Relaxed structures: BaB6

One point defect at a time was put into BaB6: B vacancy; Ba vacancy; Ba interstitial. The perfect cell has 56 atoms. Its lattice was held, and the atoms relaxed.

BaB6 (Pm-3m), relaxed in MS-B86bl (VASP):
{"group": "Pm-3m", "cell": {"a": 4.279}, "sites": [["B", "6f", 0.2047, 0.5, 0.5], ["Ba", "1a", 0, 0, 0]]}

BaB6 (Pm-3m), relaxed in r2SCAN+SOC (our DFT code):
{"group": "Pm-3m", "cell": {"a": 4.268}, "sites": [["B", "6f", 0.2058, 0.5, 0.5], ["Ba", "1a", 0, 0, 0]]}

A neutral Ba vacancy in BaB6 (Pm-3m), 56-atom cell, relaxed in r2SCAN (our DFT code):
{"group": "Pm-3m", "cell": {"a": 8.535}, "sites": [["B", "24m", 0.1015, 0.2486, 0.2486], ["B", "24m", 0.2499, 0.2499, 0.3976], ["Ba", "1b", 0.5, 0.5, 0.5], ["Ba", "3c", 0, 0.5, 0.5], ["Ba", "3d", 0, 0, 0.5]]}

A neutral Ba vacancy in BaB6 (Pm-3m), 56-atom cell, relaxed in PBEsol (our DFT code):
{"group": "Pm-3m", "cell": {"a": 8.482}, "sites": [["B", "24m", 0.1012, 0.2489, 0.2489], ["B", "24m", 0.25, 0.25, 0.3981], ["Ba", "1b", 0.5, 0.5, 0.5], ["Ba", "3c", 0, 0.5, 0.5], ["Ba", "3d", 0, 0, 0.5]]}

A neutral Ba vacancy in BaB6 (Pm-3m), 56-atom cell, relaxed in MS-B86bl (VASP):
{"group": "Pm-3m", "cell": {"a": 8.558}, "sites": [["B", "24m", 0.1012, 0.2486, 0.2486], ["B", "24m", 0.2499, 0.2499, 0.3981], ["Ba", "1b", 0.5, 0.5, 0.5], ["Ba", "3c", 0, 0.5, 0.5], ["Ba", "3d", 0, 0, 0.5]]}

A neutral Ba vacancy in BaB6 (Pm-3m), 56-atom cell, relaxed in r2SCAN+SOC (our DFT code):
{"group": "Pm-3m", "cell": {"a": 8.536}, "sites": [["B", "24m", 0.1015, 0.2486, 0.2486], ["B", "24m", 0.2499, 0.2499, 0.3976], ["Ba", "1b", 0.5, 0.5, 0.5], ["Ba", "3c", 0, 0.5, 0.5], ["Ba", "3d", 0, 0, 0.5]]}

A neutral Ba interstitial in BaB6 (Pm-3m), 56-atom cell, relaxed in r2SCAN (our DFT code):
{"group": "P4/mmm", "cell": {"a": 8.535, "c": 8.535}, "sites": [["B", "8p", 0.099, 0.2408, 0], ["B", "8p", 0.2223, 0.3951, 0], ["B", "8q", 0.1011, 0.2472, 0.5], ["B", "8q", 0.2432, 0.3945, 0.5], ["B", "8r", 0.2477, 0.2477, 0.3518], ["B", "8r", 0.2509, 0.2509, 0.1473], ["Ba", "1c", 0.5, 0.5, 0], ["Ba", "2g", 0, 0, 0.2491], ["Ba", "2h", 0.5, 0.5, 0.32], ["Ba", "4i", 0, 0.5, 0.2516]]}

A neutral Ba interstitial in BaB6 (Pm-3m), 56-atom cell, relaxed in PBEsol (our DFT code):
{"group": "P4/mmm", "cell": {"a": 8.482, "c": 8.482}, "sites": [["B", "8p", 0.0987, 0.2408, 0], ["B", "8p", 0.222, 0.3958, 0], ["B", "8q", 0.1008, 0.2473, 0.5], ["B", "8q", 0.2435, 0.3952, 0.5], ["B", "8r", 0.2477, 0.2477, 0.3513], ["B", "8r", 0.2509, 0.2509, 0.1476], ["Ba", "1c", 0.5, 0.5, 0], ["Ba", "2g", 0, 0, 0.2488], ["Ba", "2h", 0.5, 0.5, 0.3203], ["Ba", "4i", 0, 0.5, 0.2515]]}

A neutral Ba interstitial in BaB6 (Pm-3m), 56-atom cell, relaxed in MS-B86bl (VASP):
{"group": "P4/mmm", "cell": {"a": 8.558, "c": 8.558}, "sites": [["B", "8p", 0.0988, 0.2408, 0], ["B", "8p", 0.222, 0.3959, 0], ["B", "8q", 0.1009, 0.2475, 0.5], ["B", "8q", 0.2436, 0.3953, 0.5], ["B", "8r", 0.2479, 0.2479, 0.3513], ["B", "8r", 0.2515, 0.2515, 0.1477], ["Ba", "1c", 0.5, 0.5, 0], ["Ba", "2g", 0, 0, 0.2487], ["Ba", "2h", 0.5, 0.5, 0.3204], ["Ba", "4i", 0, 0.5, 0.2513]]}

A neutral Ba interstitial in BaB6 (Pm-3m), 56-atom cell, relaxed in r2SCAN+SOC (our DFT code):
{"group": "P4/mmm", "cell": {"a": 8.536, "c": 8.536}, "sites": [["B", "8p", 0.0991, 0.2409, 0], ["B", "8p", 0.2223, 0.395, 0], ["B", "8q", 0.1011, 0.2473, 0.5], ["B", "8q", 0.2432, 0.3945, 0.5], ["B", "8r", 0.2477, 0.2477, 0.3519], ["B", "8r", 0.2509, 0.2509, 0.1475], ["Ba", "1c", 0.5, 0.5, 0], ["Ba", "2g", 0, 0, 0.2491], ["Ba", "2h", 0.5, 0.5, 0.32], ["Ba", "4i", 0, 0.5, 0.2516]]}
